Orthorhombic Te2Ta2O9 from first principles

Te2Ta2O9 was modelled from Te2V2O9 (Fdd2) by replacing V by Ta.

We optimised the atoms and lattice with plane-wave PBEsol in VASP, keeping the symmetry. We then ran the hybrid HSE06 (VASP) and r2SCAN (VASP) on the result. For comparison we relaxed it with the machine-learned potential MACE-MPA-0.

Computing times, on virtual CPUs of a shared server
Method | k-points | One run
PBEsol (VASP) | 4×4×4 | 1.9 min on 8 CPUs
r2SCAN (VASP) | 4×4×4 | 5 min on 8 CPUs
HSE06 (VASP) | 2×2×2 | 4.8 min on 12 CPUs
MACE-MPA-0 | n/a | 1.2 s on 1 CPU
One run is the wall time to compute the 26-atom cell from scratch, at fixed geometry with those k-points, plus any analysis of its bands, orbitals and charges, which differs between methods.

The HSE06 k-mesh misses a band edge, which was reached by a step of 0.41 eV along the PBEsol bands. Spin-orbit coupling is left out of the properties listed below, though the crystal holds Te. In PBEsol, the conduction edge lies off the points of symmetry and was only roughly located, which at times puts the electron mass 10% or more off.

Property | Method and value
Band gap (eV) | PBEsol gives 2.75, HSE06 gives 4.07, r2SCAN gives 3.16
Formation energy (eV/atom) | PBEsol gives −2.010
Volume per atom (Å³) | PBEsol gives 13.84, MACE-MPA-0 gives 15.40
Harmonic-mean electron mass (m_e) | PBEsol gives 0.913, r2SCAN gives 0.909

In PBEsol the gap is indirect; the valence edge is mainly O p; the conduction edge is mainly Te p and Ta d.

At 0 K, MACE-MPA-0 finds it unstable, with imaginary vibration at the zone centre (down to 27i cm⁻¹).

The crystal is orthorhombic, Fdd2 (No. 43), with a = 7.031 Å, b = 28.903 Å, c = 7.080 Å. Its sites are O 16b (0.015, 0.1990, 0.512), 8a (0, 0, 0.484), 16b (0.003, 0.0958, 0.513), 16b (0.109, 0.2049, 0.114), 16b (0.046, 0.1072, 0.115); Ta 16b (0.046, 0.1619, 0.288); Te 16b (0.312, 0.0474, 0.032). Ta has 5 O at 1.80 to 2.08 Å; Te has 3 O at 1.93 to 1.94 Å.